Relaxed structures: TaN

In TaN, every Ta atom was replaced by V, Nb or Mo. Each began in the structure of TaN, and the atoms and the lattice relaxed within its symmetry.

MoN (P-62m), relaxed in PBEsol (VASP):
{"group": "P-62m", "cell": {"a": 5.101, "c": 2.823}, "sites": [["Mo", "1a", 0, 0, 0], ["Mo", "2d", "1/3", "2/3", 0.5], ["N", "3f", 0, 0.3869, 0]]}

MoN (P-62m), held on the lattice of TaN, relaxed in PBEsol (VASP):
{"group": "P-62m", "cell": {"a": 5.184, "c": 2.898}, "sites": [["Mo", "1a", 0, 0, 0], ["Mo", "2d", "1/3", "2/3", 0.5], ["N", "3f", 0, 0.384, 0]]}
